Relaxed structures: Ba4Sn2Bi5

In Ba4Sn2Bi5, every Bi atom was replaced by As or Sb. Each began in the structure of Ba4Sn2Bi5, and the atoms and the lattice relaxed within its symmetry.

Ba4Sn2Bi5 (P2/m), relaxed in PBEsol:
{"group": "P2/m", "cell": {"a": 8.162, "b": 5.048, "c": 9.79, "beta": 95.21}, "sites": [["Ba", "2m", 0.255, 0, 0.5969], ["Ba", "2m", 0.2739, 0, 0.124], ["Bi", "1b", 0, 0.5, 0], ["Bi", "2n", 0.0447, 0.5, 0.3349], ["Bi", "2n", 0.3571, 0.5, 0.8693], ["Sn", "2n", 0.4151, 0.5, 0.3667]]}

Ba4Sn2As5 (P2/m), unstable to distortion according to a learned potential, relaxed in PBEsol:
{"group": "P2/m", "cell": {"a": 8.409, "b": 4.647, "c": 8.448, "beta": 93.41}, "sites": [["As", "1b", 0, 0.5, 0], ["As", "2n", 0.0502, 0.5, 0.6757], ["As", "2n", 0.4353, 0.5, 0.13], ["Ba", "2m", 0.2201, 0, 0.3285], ["Ba", "2m", 0.2563, 0, 0.8866], ["Sn", "2n", 0.3649, 0.5, 0.6079]]}

Ba4Sn2Sb5 (P2/m), relaxed in PBEsol:
{"group": "P2/m", "cell": {"a": 7.961, "b": 5.029, "c": 9.483, "beta": 95.27}, "sites": [["Ba", "2m", 0.2492, 0, 0.6048], ["Ba", "2m", 0.2675, 0, 0.1206], ["Sb", "1b", 0, 0.5, 0], ["Sb", "2n", 0.0468, 0.5, 0.3349], ["Sb", "2n", 0.3607, 0.5, 0.8783], ["Sn", "2n", 0.4132, 0.5, 0.3626]]}

Ba4Sn2Sb5 (P2/m), held on the lattice of Ba4Sn2Bi5, relaxed in r2SCAN:
{"group": "P2/m", "cell": {"a": 8.274, "b": 5.158, "c": 9.914, "beta": 95.4}, "sites": [["Ba", "2m", 0.2428, 0, 0.6089], ["Ba", "2m", 0.2659, 0, 0.1215], ["Sb", "1b", 0, 0.5, 0], ["Sb", "2n", 0.0671, 0.5, 0.3308], ["Sb", "2n", 0.3706, 0.5, 0.8856], ["Sn", "2n", 0.4194, 0.5, 0.3641]]}

Ba4Sn2Sb5 (P2/m), held on the lattice of Ba4Sn2Bi5, relaxed in PBEsol:
{"group": "P2/m", "cell": {"a": 8.16, "b": 5.049, "c": 9.789, "beta": 95.24}, "sites": [["Ba", "2m", 0.2459, 0, 0.6074], ["Ba", "2m", 0.2673, 0, 0.1219], ["Sb", "1b", 0, 0.5, 0], ["Sb", "2n", 0.056, 0.5, 0.333], ["Sb", "2n", 0.3654, 0.5, 0.8827], ["Sn", "2n", 0.4166, 0.5, 0.3636]]}
